Relaxed structures: ZnTe

In ZnTe, one Zn atom in 18 was replaced by Cr, Mo or Pt. All runs used one cell of 36 atoms, in which the atoms and the lattice relaxed.

Cr substituting for Zn in ZnTe (P63mc), 1 in 18, spin-polarized, relaxed in r2SCAN:
{"group": "R3m", "cell": {"a": 12.934, "c": 21.403}, "sites": [["Cr", "3a", 0, 0, 0.8926], ["Te", "3a", 0, 0, 0.0194], ["Te", "3a", 0, 0, 0.3487], ["Te", "3a", 0, 0, 0.6816], ["Te", "9b", 0.2211, 0.4421, 0.513], ["Te", "9b", 0.2218, 0.4436, 0.8497], ["Te", "9b", 0.2222, 0.4444, 0.1816], ["Te", "18c", 0.0011, 0.3343, 0.6815], ["Zn", "3a", 0, 0, 0.2245], ["Zn", "3a", 0, 0, 0.5575], ["Zn", "9b", 0.2215, 0.4431, 0.3894], ["Zn", "9b", 0.222, 0.4439, 0.726], ["Zn", "9b", 0.2221, 0.4441, 0.0573], ["Zn", "18c", 0.0001, 0.3342, 0.2242]]}

Cr substituting for Zn in ZnTe (P63mc), 1 in 18, spin-polarized, relaxed in PBEsol:
{"group": "R3m", "cell": {"a": 12.83, "c": 21.198}, "sites": [["Cr", "3a", 0, 0, 0.8921], ["Te", "3a", 0, 0, 0.0176], ["Te", "3a", 0, 0, 0.3487], ["Te", "3a", 0, 0, 0.6819], ["Te", "9b", 0.2219, 0.4437, 0.8495], ["Te", "9b", 0.222, 0.444, 0.5137], ["Te", "9b", 0.2222, 0.1111, 0.515], ["Te", "18c", 0.001, 0.3341, 0.6816], ["Zn", "3a", 0, 0, 0.2244], ["Zn", "3a", 0, 0, 0.5577], ["Zn", "9b", 0.2216, 0.4432, 0.3898], ["Zn", "9b", 0.2221, 0.4442, 0.0573], ["Zn", "9b", 0.2222, 0.4444, 0.7256], ["Zn", "18c", 0.0001, 0.3342, 0.2242]]}

Cr substituting for Zn in ZnTe (P63mc), 1 in 18, spin-polarized, relaxed in r2SCAN+rVV10:
{"group": "R3m", "cell": {"a": 12.86, "c": 21.301}, "sites": [["Cr", "3a", 0, 0, 0.8928], ["Te", "3a", 0, 0, 0.0194], ["Te", "3a", 0, 0, 0.3487], ["Te", "3a", 0, 0, 0.6814], ["Te", "9b", 0.2211, 0.4423, 0.5129], ["Te", "9b", 0.2218, 0.4436, 0.8497], ["Te", "9b", 0.2222, 0.4443, 0.1816], ["Te", "18c", 0.0012, 0.3343, 0.6815], ["Zn", "3a", 0, 0, 0.2245], ["Zn", "3a", 0, 0, 0.5575], ["Zn", "9b", 0.2215, 0.4431, 0.3893], ["Zn", "9b", 0.2219, 0.4438, 0.7262], ["Zn", "9b", 0.2221, 0.4441, 0.0574], ["Zn", "18c", 0.0001, 0.3342, 0.2243]]}

Mo substituting for Zn in ZnTe (P63mc), 1 in 18, relaxed in r2SCAN (doubtful: a missing or small moment may come from starting with too little spin, or none):
{"group": "R3m", "cell": {"a": 12.954, "c": 21.327}, "sites": [["Mo", "3a", 0, 0, 0.8886], ["Te", "3a", 0, 0, 0.0144], ["Te", "3a", 0, 0, 0.349], ["Te", "3a", 0, 0, 0.6822], ["Te", "9b", 0.2217, 0.4435, 0.5151], ["Te", "9b", 0.2218, 0.1109, 0.1822], ["Te", "9b", 0.222, 0.111, 0.5154], ["Te", "18c", 0.0002, 0.3331, 0.0154], ["Zn", "3a", 0, 0, 0.2247], ["Zn", "3a", 0, 0, 0.558], ["Zn", "9b", 0.2218, 0.4436, 0.3903], ["Zn", "9b", 0.2219, 0.111, 0.0579], ["Zn", "9b", 0.2222, 0.4443, 0.0575], ["Zn", "18c", 0.0005, 0.3345, 0.891]]}

Mo substituting for Zn in ZnTe (P63mc), 1 in 18, relaxed in PBEsol (doubtful: a missing or small moment may come from starting with too little spin, or none):
{"group": "R3m", "cell": {"a": 12.85, "c": 21.144}, "sites": [["Mo", "3a", 0, 0, 0.8881], ["Te", "3a", 0, 0, 0.0129], ["Te", "3a", 0, 0, 0.3492], ["Te", "3a", 0, 0, 0.6824], ["Te", "9b", 0.2215, 0.1107, 0.1821], ["Te", "9b", 0.2219, 0.111, 0.5154], ["Te", "9b", 0.2221, 0.111, 0.8487], ["Te", "18c", 0.0002, 0.333, 0.0155], ["Zn", "3a", 0, 0, 0.2249], ["Zn", "3a", 0, 0, 0.5581], ["Zn", "9b", 0.2215, 0.1108, 0.0577], ["Zn", "9b", 0.2218, 0.4436, 0.3903], ["Zn", "9b", 0.2221, 0.4443, 0.0576], ["Zn", "18c", 0.0005, 0.3325, 0.2244]]}

Mo substituting for Zn in ZnTe (P63mc), 1 in 18, relaxed in r2SCAN+rVV10 (doubtful: a missing or small moment may come from starting with too little spin, or none):
{"group": "R3m", "cell": {"a": 12.882, "c": 21.222}, "sites": [["Mo", "3a", 0, 0, 0.8884], ["Te", "3a", 0, 0, 0.0142], ["Te", "3a", 0, 0, 0.349], ["Te", "3a", 0, 0, 0.6824], ["Te", "9b", 0.2214, 0.4429, 0.515], ["Te", "9b", 0.2218, 0.1109, 0.1822], ["Te", "9b", 0.2219, 0.111, 0.5153], ["Te", "18c", 0.0002, 0.333, 0.0153], ["Zn", "3a", 0, 0, 0.2247], ["Zn", "3a", 0, 0, 0.5581], ["Zn", "9b", 0.2217, 0.4434, 0.3903], ["Zn", "9b", 0.2218, 0.1109, 0.0579], ["Zn", "9b", 0.2222, 0.4443, 0.0576], ["Zn", "18c", 0.0006, 0.3346, 0.8911]]}

Mo substituting for Zn in ZnTe (P63mc), 1 in 18, relaxed in HISS (doubtful: a missing or small moment may come from starting with too little spin, or none):
{"group": "R3m", "cell": {"a": 12.95, "c": 21.315}, "sites": [["Mo", "3a", 0, 0, 0.8889], ["Te", "3a", 0, 0, 0.0162], ["Te", "3a", 0, 0, 0.3489], ["Te", "3a", 0, 0, 0.6823], ["Te", "9b", 0.2204, 0.4408, 0.5145], ["Te", "9b", 0.222, 0.111, 0.5154], ["Te", "9b", 0.2221, 0.1111, 0.1824], ["Te", "18c", 0.0002, 0.333, 0.0153], ["Zn", "3a", 0, 0, 0.2244], ["Zn", "3a", 0, 0, 0.5578], ["Zn", "9b", 0.2216, 0.4433, 0.3901], ["Zn", "9b", 0.2221, 0.4443, 0.7248], ["Zn", "9b", 0.2222, 0.4444, 0.0575], ["Zn", "18c", 0.0002, 0.3345, 0.8909]]}

Mo substituting for Zn in ZnTe (P63mc), 1 in 18, relaxed in HSE06 (doubtful: a missing or small moment may come from starting with too little spin, or none):
{"group": "R3m", "cell": {"a": 13.021, "c": 21.426}, "sites": [["Mo", "3a", 0, 0, 0.8889], ["Te", "3a", 0, 0, 0.0148], ["Te", "3a", 0, 0, 0.349], ["Te", "3a", 0, 0, 0.6821], ["Te", "9b", 0.2218, 0.4436, 0.5151], ["Te", "9b", 0.2219, 0.1109, 0.1823], ["Te", "9b", 0.2221, 0.1111, 0.5154], ["Te", "18c", 0.0001, 0.3331, 0.0154], ["Zn", "3a", 0, 0, 0.2245], ["Zn", "3a", 0, 0, 0.5577], ["Zn", "9b", 0.2219, 0.4437, 0.3902], ["Zn", "9b", 0.222, 0.111, 0.0578], ["Zn", "9b", 0.2222, 0.4443, 0.0575], ["Zn", "18c", 0.0004, 0.3342, 0.8909]]}

Pt substituting for Zn in ZnTe (P63mc), 1 in 18, relaxed in r2SCAN (doubtful: a missing or small moment may come from starting with too little spin, or none):
{"group": "R3m", "cell": {"a": 12.874, "c": 21.413}, "sites": [["Pt", "3a", 0, 0, 0.8942], ["Te", "3a", 0, 0, 0.0167], ["Te", "3a", 0, 0, 0.3486], ["Te", "3a", 0, 0, 0.6812], ["Te", "9b", 0.2168, 0.1084, 0.847], ["Te", "9b", 0.2217, 0.4435, 0.8494], ["Te", "9b", 0.2221, 0.4441, 0.1814], ["Te", "18c", 0.0014, 0.3342, 0.6814], ["Zn", "3a", 0, 0, 0.2248], ["Zn", "3a", 0, 0, 0.5574], ["Zn", "9b", 0.221, 0.1105, 0.0592], ["Zn", "9b", 0.2219, 0.4437, 0.3903], ["Zn", "9b", 0.2219, 0.4437, 0.0571], ["Zn", "18c", 0.003, 0.3351, 0.5576]]}

Pt substituting for Zn in ZnTe (P63mc), 1 in 18, relaxed in PBEsol (doubtful: a missing or small moment may come from starting with too little spin, or none):
{"group": "R3m", "cell": {"a": 12.781, "c": 21.206}, "sites": [["Pt", "3a", 0, 0, 0.8933], ["Te", "3a", 0, 0, 0.0158], ["Te", "3a", 0, 0, 0.3485], ["Te", "3a", 0, 0, 0.6817], ["Te", "9b", 0.2174, 0.1087, 0.8474], ["Te", "9b", 0.2217, 0.4433, 0.8495], ["Te", "9b", 0.2222, 0.4443, 0.1814], ["Te", "18c", 0.0014, 0.3341, 0.6814], ["Zn", "3a", 0, 0, 0.2246], ["Zn", "3a", 0, 0, 0.5577], ["Zn", "9b", 0.2206, 0.1103, 0.0591], ["Zn", "9b", 0.2217, 0.4434, 0.3905], ["Zn", "9b", 0.2219, 0.4437, 0.057], ["Zn", "18c", 0.0027, 0.3346, 0.5575]]}

Pt substituting for Zn in ZnTe (P63mc), 1 in 18, relaxed in r2SCAN+rVV10 (doubtful: a missing or small moment may come from starting with too little spin, or none):
{"group": "R3m", "cell": {"a": 12.806, "c": 21.283}, "sites": [["Pt", "3a", 0, 0, 0.8938], ["Te", "3a", 0, 0, 0.0164], ["Te", "3a", 0, 0, 0.3485], ["Te", "3a", 0, 0, 0.6813], ["Te", "9b", 0.2175, 0.1088, 0.8472], ["Te", "9b", 0.2217, 0.4434, 0.8494], ["Te", "9b", 0.2221, 0.4442, 0.1814], ["Te", "18c", 0.0014, 0.3341, 0.6814], ["Zn", "3a", 0, 0, 0.2247], ["Zn", "3a", 0, 0, 0.5575], ["Zn", "9b", 0.221, 0.1105, 0.0592], ["Zn", "9b", 0.2218, 0.4437, 0.3904], ["Zn", "9b", 0.2219, 0.4437, 0.0571], ["Zn", "18c", 0.0028, 0.3348, 0.5576]]}

Pt substituting for Zn in ZnTe (P63mc), 1 in 18, relaxed in HSE06 (doubtful: a missing or small moment may come from starting with too little spin, or none):
{"group": "R3m", "cell": {"a": 12.931, "c": 21.534}, "sites": [["Pt", "3a", 0, 0, 0.8953], ["Te", "3a", 0, 0, 0.0171], ["Te", "3a", 0, 0, 0.3487], ["Te", "3a", 0, 0, 0.6806], ["Te", "9b", 0.2146, 0.1073, 0.8467], ["Te", "9b", 0.2218, 0.4435, 0.8496], ["Te", "9b", 0.222, 0.444, 0.1813], ["Te", "18c", 0.0014, 0.3342, 0.6814], ["Zn", "3a", 0, 0, 0.225], ["Zn", "3a", 0, 0, 0.5569], ["Zn", "9b", 0.2213, 0.1106, 0.0594], ["Zn", "9b", 0.2218, 0.4437, 0.0571], ["Zn", "9b", 0.2221, 0.4443, 0.39], ["Zn", "18c", 0.0033, 0.3357, 0.5576]]}
